Crystal record: Ti2TaVC4 (R-3m)

The starting structure is that of TaC (Fm-3m), with 1/2 of the Ta replaced by Ti and 1/4 of the Ta replaced by V in one ordered arrangement.

How was it computed?
The geometry is from r2SCAN (our DFT code, 500 eV cutoff) under symmetry constraints. Values from the hybrid HSE06 (our DFT code) follow a separate relaxation.

Computing times, on virtual CPUs of a shared AMD EPYC server
Method | k-points | One run
r2SCAN (our DFT code) | 13×13×13 | 81 s on 1 CPU
r2SCAN (VASP) | 13×13×13 | not given
r2SCAN+SOC (our DFT code) | 13×13×13 | 94 s on 2 CPUs
HSE06 (our DFT code) | 11×11×11 | 35 s on 12 CPUs
One run is the wall time to compute the 8-atom cell from scratch, at fixed geometry with those k-points, plus any analysis of its bands, orbitals and charges, which differs between methods.

The formation energy's elemental references include diamond-cubic C. HSE06 tends to make a metal's bands too wide and its moments too large, so a GGA is often nearer to measurement.

Where are the atoms?
The crystal is trigonal (R-3m). Its primitive cell in fractional coordinates:
a, b, c = 3.061, 3.061, 10.092 Å; α, β, γ = 98.72°, 98.72°, 60°
C 0.3768 0.3768 0.1303
C 0.1276 0.1276 0.3829
C 0.8724 0.8724 0.6171
C 0.6232 0.6232 0.8697
Ti 0.7532 0.7532 0.2597
Ti 0.2468 0.2468 0.7403
V 0.5 0.5 0.5
Ta 0 0 0

What is known of its stability?
At 0 K, PBEsol in our DFT code finds no imaginary vibration in a supercell of 1000 atoms.

What does the calculation predict?
Method | Formation energy (eV/atom) | Volume per atom (Å³)
r2SCAN | −0.879 | 10.08
HSE06 | −0.861 | 9.91

It has no band gap in r2SCAN. It has none in HSE06 either.